Relaxed structures: Ge

In pure Ge, one Ge atom in 54 was replaced by Mg, Cr or Pd. All runs used one cell of 54 atoms, in which the atoms and the lattice relaxed.

Ge (Fd-3m), relaxed in rev-vdW-DF2 (CP2K):
{"group": "Fd-3m", "origin": 2, "cell": {"a": 5.78}, "sites": [["Ge", "8b", 0.125, 0.125, 0.625]]}

Mg substituting for Ge in Ge (Fd-3m), 1 in 54, relaxed in r2SCAN (our DFT code):
{"group": "F-43m", "cell": {"a": 17.069}, "sites": [["Ge", "4b", 0, 0, 0.5], ["Ge", "16e", 0.0833, 0.0833, 0.0833], ["Ge", "16e", 0.0834, 0.0834, 0.4166], ["Ge", "16e", 0.1642, 0.1642, 0.8358], ["Ge", "16e", 0.1668, 0.1668, 0.1668], ["Ge", "24f", 0, 0, 0.1669], ["Ge", "24g", 0.083, 0.25, 0.25], ["Ge", "48h", 0.0004, 0.1667, 0.6667], ["Ge", "48h", 0.0832, 0.0832, 0.751], ["Mg", "4d", 0.25, 0.25, 0.75]]}

Mg substituting for Ge in Ge (Fd-3m), 1 in 54, relaxed in PBEsol (our DFT code):
{"group": "F-43m", "cell": {"a": 17.071}, "sites": [["Ge", "4b", 0, 0, 0.5], ["Ge", "16e", 0.0833, 0.0833, 0.0833], ["Ge", "16e", 0.0834, 0.0834, 0.4166], ["Ge", "16e", 0.1643, 0.1643, 0.8357], ["Ge", "16e", 0.1668, 0.1668, 0.1668], ["Ge", "24f", 0, 0, 0.1669], ["Ge", "24g", 0.083, 0.25, 0.25], ["Ge", "48h", 0.0005, "1/6", "2/3"], ["Ge", "48h", 0.0832, 0.0832, 0.751], ["Mg", "4d", 0.25, 0.25, 0.75]]}

Cr substituting for Ge in Ge (Fd-3m), 1 in 54, spin-polarized, relaxed in r2SCAN (our DFT code):
{"group": "F-43m", "cell": {"a": 17.03}, "sites": [["Cr", "4d", 0.25, 0.25, 0.75], ["Ge", "4b", 0, 0, 0.5], ["Ge", "16e", 0.0833, 0.0833, 0.4167], ["Ge", "16e", 0.0834, 0.0834, 0.0834], ["Ge", "16e", 0.1668, 0.1668, 0.1668], ["Ge", "16e", 0.1668, 0.1668, 0.8332], ["Ge", "24f", 0, 0, 0.1666], ["Ge", "24g", 0.0832, 0.25, 0.25], ["Ge", "48h", 0.0001, 0.1666, 0.6666], ["Ge", "48h", 0.0834, 0.0834, 0.7502]]}

Cr substituting for Ge in Ge (Fd-3m), 1 in 54, spin-polarized, relaxed in PBEsol (our DFT code):
{"group": "F-43m", "cell": {"a": 17.019}, "sites": [["Cr", "4d", 0.25, 0.25, 0.75], ["Ge", "4b", 0, 0, 0.5], ["Ge", "16e", 0.0833, 0.0833, 0.4167], ["Ge", "16e", 0.0834, 0.0834, 0.0834], ["Ge", "16e", 0.1668, 0.1668, 0.1668], ["Ge", "16e", 0.1681, 0.1681, 0.8319], ["Ge", "24f", 0, 0, 0.1666], ["Ge", "24g", 0.0831, 0.25, 0.25], ["Ge", "48h", 0.0003, 0.1666, 0.6666], ["Ge", "48h", 0.0836, 0.0836, 0.7504]]}

Pd substituting for Ge in Ge (Fd-3m), 1 in 54, relaxed in r2SCAN (our DFT code):
{"group": "F-43m", "cell": {"a": 17.023}, "sites": [["Ge", "4b", 0, 0, 0.5], ["Ge", "16e", 0.0833, 0.0833, 0.4167], ["Ge", "16e", 0.0834, 0.0834, 0.0834], ["Ge", "16e", 0.1668, 0.1668, 0.1668], ["Ge", "16e", 0.168, 0.168, 0.832], ["Ge", "24f", 0, 0, 0.1662], ["Ge", "24g", 0.0831, 0.25, 0.25], ["Ge", "48h", 0.0002, 0.1666, 0.6666], ["Ge", "48h", 0.0839, 0.0839, 0.7501], ["Pd", "4d", 0.25, 0.25, 0.75]]}

Pd substituting for Ge in Ge (Fd-3m), 1 in 54, relaxed in PBEsol (our DFT code):
{"group": "F-43m", "cell": {"a": 17.018}, "sites": [["Ge", "4b", 0, 0, 0.5], ["Ge", "16e", 0.0833, 0.0833, 0.4167], ["Ge", "16e", 0.0834, 0.0834, 0.0834], ["Ge", "16e", 0.1668, 0.1668, 0.1668], ["Ge", "16e", 0.1686, 0.1686, 0.8314], ["Ge", "24f", 0, 0, 0.1663], ["Ge", "24g", 0.083, 0.25, 0.25], ["Ge", "48h", 0.0004, 0.1666, 0.6666], ["Ge", "48h", 0.084, 0.084, 0.7503], ["Pd", "4d", 0.25, 0.25, 0.75]]}

Pd substituting for Ge in Ge (Fd-3m), 1 in 54, relaxed in rev-vdW-DF2 (CP2K):
{"group": "F-43m", "cell": {"a": 17.337}, "sites": [["Ge", "4b", 0, 0, 0.5], ["Ge", "16e", 0.0833, 0.0833, 0.4167], ["Ge", "16e", 0.0835, 0.0835, 0.0835], ["Ge", "16e", 0.1669, 0.1669, 0.1669], ["Ge", "16e", 0.1685, 0.1685, 0.8315], ["Ge", "24f", 0, 0, 0.166], ["Ge", "24g", 0.083, 0.25, 0.25], ["Ge", "48h", 0.0003, 0.1666, 0.6666], ["Ge", "48h", 0.084, 0.084, 0.7501], ["Pd", "4d", 0.25, 0.25, 0.75]]}
